Crystal record: W2Fe4ZnSn (R-3m)

The starting structure is that of WMn2Al (Fm-3m), with Mn replaced by Fe and Al replaced by equal parts of Zn and Sn in one ordered arrangement.

We optimised the atoms and lattice with plane-wave PBE, keeping the symmetry. We then ran r2SCAN on the result.

Computing times, on virtual CPUs of a shared Intel Xeon (Granite Rapids) server
Method | k-points | One run
PBE | 10×10×10 | 80 s on 8 CPUs
r2SCAN | 10×10×10 | 2.6 min on 4 CPUs
One run is the wall time to compute the 8-atom cell from scratch, at fixed geometry with those k-points, plus any analysis of its bands, orbitals and charges, which differs between methods.

The density of states is a broadened average over interpolated bands, and can be 20% or more from the value at the Fermi level itself. The spins were started parallel.

The crystal is trigonal (R-3m). Its primitive cell in POSCAR format:
W2Fe4ZnSn
1.0
-4.2095 0 0
2.1047 -3.6455 0
2.1047 1.2152 6.9647
Fe Zn Sn W
4 1 1 2
Direct
0.2547 0.6274 0.8821
0.7453 0.3726 0.1179
0.2389 0.1195 0.3584
0.7611 0.8805 0.6416
0 0 0
0 0.5 0.5
0.5085 0.2542 0.7627
0.4915 0.7458 0.2373

Property | Method and value
Formation energy (eV/atom) | PBE gives 0.137
Spin moment per atom (μB) | PBE gives 0.25, r2SCAN gives 0.81
Volume per atom (Å³) | PBE gives 13.36
Density of states within 0.4 eV of E_F (states/eV per atom) | PBE gives 0.70, r2SCAN gives 0.80

It has no band gap in PBE, and the states at the Fermi level are mainly Fe d.

In PBE it is unstable against its elements.